Relaxed structures: KNaSmNbO5

One point defect at a time was put into KNaSmNbO5: Na-on-K antisite; Sm vacancy. The perfect cell has 36 atoms. Its lattice was held, and the atoms relaxed.

KNaSmNbO5 (P4/nmm), spin-polarized, relaxed in PBEsol:
{"group": "P4/nmm", "origin": 2, "cell": {"a": 5.646, "c": 8.241}, "sites": [["K", "2a", 0.25, 0.75, 0], ["Na", "2c", 0.25, 0.25, 0.7584], ["Nb", "2c", 0.25, 0.25, 0.2597], ["O", "2c", 0.25, 0.25, 0.0358], ["O", "8j", 0.018, 0.018, 0.3321], ["Sm", "2b", 0.25, 0.75, 0.5]]}

KNaSmNbO5 (P4/nmm), spin-polarized, relaxed in r2SCAN:
{"group": "P4/nmm", "origin": 2, "cell": {"a": 5.678, "c": 8.236}, "sites": [["K", "2a", 0.25, 0.75, 0], ["Na", "2c", 0.25, 0.25, 0.7583], ["Nb", "2c", 0.25, 0.25, 0.2583], ["O", "2c", 0.25, 0.25, 0.0347], ["O", "8j", 0.0185, 0.0185, 0.3303], ["Sm", "2b", 0.25, 0.75, 0.5]]}

A neutral Na-on-K antisite in KNaSmNbO5 (P4/nmm), 36-atom cell, spin-polarized, relaxed in PBEsol:
{"group": "I-42m", "cell": {"a": 7.985, "c": 16.482}, "sites": [["K", "2b", 0, 0, 0.5], ["K", "4c", 0, 0.5, 0], ["Na", "2a", 0, 0, 0], ["Na", "8i", 0.2423, 0.2423, 0.8798], ["Nb", "8i", 0.2411, 0.2411, 0.1294], ["O", "8i", 0.2192, 0.2192, 0.0184], ["O", "16j", 0.0169, 0.2467, 0.1769], ["O", "16j", 0.0209, 0.2546, 0.6542], ["Sm", "4d", 0, 0.5, 0.25], ["Sm", "4e", 0, 0, 0.2609]]}

A neutral Na-on-K antisite in KNaSmNbO5 (P4/nmm), 36-atom cell, spin-polarized, relaxed in r2SCAN:
{"group": "I-42m", "cell": {"a": 8.03, "c": 16.472}, "sites": [["K", "2b", 0, 0, 0.5], ["K", "4c", 0, 0.5, 0], ["Na", "2a", 0, 0, 0], ["Na", "8i", 0.242, 0.242, 0.8799], ["Nb", "8i", 0.2408, 0.2408, 0.1288], ["O", "8i", 0.217, 0.217, 0.0181], ["O", "16j", 0.0173, 0.2464, 0.177], ["O", "16j", 0.0215, 0.2548, 0.6523], ["Sm", "4d", 0, 0.5, 0.25], ["Sm", "4e", 0, 0, 0.2616]]}

A neutral Sm vacancy in KNaSmNbO5 (P4/nmm), 36-atom cell, spin-polarized, relaxed in PBEsol:
35
Lattice="-5.6463 5.6463 0 -5.6463 -5.6463 0 5.6463 0 8.2408" pbc="T T T"
K -2.837 -2.82 0.009
K -2.837 2.826 0.009
O -5.66 -2.671 0.297
K -0.013 0.003 0.294
O -5.659 2.677 0.297
Na -8.527 0.003 2.041
Na -2.792 0.003 2.041
Nb -5.66 -2.79 2.131
Nb -5.66 2.796 2.131
O -4.206 -3.922 2.568
O -1.467 -1.719 2.568
O -1.467 1.724 2.569
O -4.207 3.928 2.569
O -6.937 -1.417 2.842
O -4.383 -1.417 2.842
O -6.937 1.423 2.842
O -4.382 1.423 2.842
Sm -2.837 -2.82 4.13
Sm -5.66 0.003 4.13
Sm -2.837 2.826 4.13
O -1.434 -4.366 5.418
O -4.239 -1.274 5.418
O -4.24 1.28 5.418
O -1.434 4.372 5.418
O -1.735 -1.45 5.692
O 1.708 -1.451 5.693
O -1.735 1.457 5.693
O 1.708 1.456 5.692
Nb -2.867 0.003 6.129
Nb 2.84 0.003 6.129
Na -0.013 -2.776 6.219
Na -0.013 2.782 6.219
O -2.987 0.002 7.963
K -0.013 0.003 7.965
O 2.96 0.003 7.963
